Relaxed structures: FeCo8Ni3

One point defect at a time was put into FeCo8Ni3: Ni-on-Co antisite (next to 8 Co, 1 Fe and 3 Ni); Fe-on-Ni antisite (site 1 of 2); Co-on-Ni antisite (site 2 of 2). The perfect cell has 36 atoms. Its lattice was held, and the atoms relaxed.

A neutral Ni-on-Co antisite (next to 8 Co, 1 Fe and 3 Ni) in FeCo8Ni3 (P-31m), 36-atom cell, spin-polarized, relaxed in r2SCAN:
36
Lattice="0 7.4344 0 6.4384 -3.7172 0 -4.2922 0 -8.0955" pbc="T T T"
Co -2.151 1.233 -8.078
Fe 2.156 3.717 -8.075
Co -2.151 6.201 -8.078
Co 1.431 -2.474 -6.08
Co -0.718 -1.242 -6.081
Co 1.44 0 -6.083
Co -0.718 1.242 -6.081
Co -2.862 2.47 -6.083
Co 1.431 2.474 -6.08
Co -0.708 3.717 -6.085
Co -2.862 4.965 -6.083
Ni -2.851 0 -6.048
Ni 0.001 2.478 -4.052
Ni -2.149 3.717 -4.054
Ni 0.001 4.957 -4.052
Ni 4.291 -2.479 -4.046
Ni 2.145 -1.238 -4.046
Ni 0 0 -4.048
Ni 2.145 1.238 -4.046
Ni 4.291 2.479 -4.046
Ni 2.147 3.717 -4.049
Co 5.009 -1.243 -2.028
Co 2.853 0 -2.016
Co 0.714 1.243 -2.018
Co 5.009 1.243 -2.028
Co 2.862 2.471 -2.018
Co 0.712 3.717 -2.025
Co 5.005 3.717 -2.021
Co 2.862 4.963 -2.018
Co 0.714 6.192 -2.018
Co 4.295 -2.478 -0.002
Co 6.435 -1.238 -0.004
Fe 4.293 0 -0.001
Co 6.435 1.238 -0.004
Co 4.295 2.478 -0.002
Fe 2.142 3.717 0

A neutral Ni-on-Co antisite (next to 8 Co, 1 Fe and 3 Ni) in FeCo8Ni3 (P-31m), 36-atom cell, spin-polarized, relaxed in PBEsol:
36
Lattice="0 7.3742 0 6.3862 -3.6871 0 -4.2575 0 -8.0018" pbc="T T T"
Fe -4.254 0 -7.996
Co 1.415 -2.457 -6.006
Co -0.711 -1.233 -6.009
Ni -2.833 0 -6.007
Co 1.424 0 -6.006
Co -0.711 1.233 -6.009
Co -2.839 2.455 -6.008
Co 1.415 2.457 -6.006
Co -0.706 3.687 -6.01
Co -2.839 4.919 -6.008
Ni 4.259 -2.454 -3.997
Ni 2.129 -1.23 -3.998
Ni -0.001 0 -3.999
Ni 2.129 1.23 -3.998
Ni -0.001 2.458 -4.003
Ni 4.259 2.454 -3.997
Ni -2.13 3.687 -4.003
Ni 2.119 3.687 -3.994
Ni -0.001 4.916 -4.003
Co 4.967 -1.233 -1.999
Co 2.835 0 -1.994
Co 0.71 1.232 -1.994
Co 4.967 1.233 -1.999
Co 2.84 2.456 -1.992
Co 0.707 3.687 -1.997
Co 4.964 3.687 -1.995
Co 2.84 4.918 -1.992
Co 0.71 6.143 -1.994
Co 4.261 -2.458 -0.003
Co 2.132 -1.23 0
Co 6.384 -1.226 -0.002
Fe 4.263 0 0
Co 2.132 1.23 0
Co 6.384 1.226 -0.002
Co 4.261 2.458 -0.003
Fe 2.128 3.687 -0.001

A neutral Fe-on-Ni antisite (site 1 of 2) in FeCo8Ni3 (P-31m), 36-atom cell, spin-polarized, relaxed in r2SCAN:
{"group": "R-3m", "cell": {"a": 7.434, "c": 24.287}, "sites": [["Co", "18g", 0, 0.3329, 0.5], ["Co", "18h", 0.1093, 0.5547, 0.4166], ["Co", "18h", 0.1101, 0.5551, 0.7508], ["Co", "18h", 0.1104, 0.5552, 0.0835], ["Fe", "3a", 0, 0, 0], ["Fe", "3b", 0, 0, 0.5], ["Fe", "6c", 0, 0, 0.1663], ["Ni", "6c", 0, 0, 0.3333], ["Ni", "18f", 0, 0.3334, 0]]}

A neutral Fe-on-Ni antisite (site 1 of 2) in FeCo8Ni3 (P-31m), 36-atom cell, spin-polarized, relaxed in PBEsol:
{"group": "R-3m", "cell": {"a": 7.374, "c": 24.005}, "sites": [["Co", "18g", 0, 0.3332, 0.5], ["Co", "18h", 0.1099, 0.555, 0.4167], ["Co", "18h", 0.1104, 0.5552, 0.7505], ["Co", "18h", 0.1106, 0.5553, 0.0835], ["Fe", "3a", 0, 0, 0], ["Fe", "3b", 0, 0, 0.5], ["Fe", "6c", 0, 0, 0.1667], ["Ni", "6c", 0, 0, 0.3334], ["Ni", "18f", 0, 0.333, 0]]}

A neutral Co-on-Ni antisite (site 2 of 2) in FeCo8Ni3 (P-31m), 36-atom cell, spin-polarized, relaxed in r2SCAN:
{"group": "R32", "cell": {"a": 7.434, "c": 24.287}, "sites": [["Co", "3a", 0, 0, 0], ["Co", "3b", 0, 0, 0.5], ["Co", "6c", 0, 0, 0.3331], ["Co", "9d", 0, 0.3333, 0], ["Co", "18f", 0.1098, 0.2217, 0.9169], ["Co", "18f", 0.1103, 0.221, 0.5835], ["Co", "18f", 0.1106, 0.2223, 0.2501], ["Fe", "9d", 0, 0.6666, 0], ["Ni", "6c", 0, 0, 0.1668], ["Ni", "9e", 0, 0.3327, 0.5], ["Ni", "9e", 0, 0.6672, 0.5]]}

A neutral Co-on-Ni antisite (site 2 of 2) in FeCo8Ni3 (P-31m), 36-atom cell, spin-polarized, relaxed in PBEsol:
{"group": "R32", "cell": {"a": 7.374, "c": 24.005}, "sites": [["Co", "3a", 0, 0, 0], ["Co", "3b", 0, 0, 0.5], ["Co", "6c", 0, 0, 0.1666], ["Co", "9e", 0, 0.3335, 0.5], ["Co", "18f", 0.1104, 0.222, 0.4168], ["Co", "18f", 0.1105, 0.2216, 0.0835], ["Co", "18f", 0.1109, 0.2222, 0.7502], ["Fe", "9e", 0, 0.6667, 0.5], ["Ni", "6c", 0, 0, 0.3333], ["Ni", "9d", 0, 0.3327, 0], ["Ni", "9d", 0, 0.6677, 0]]}
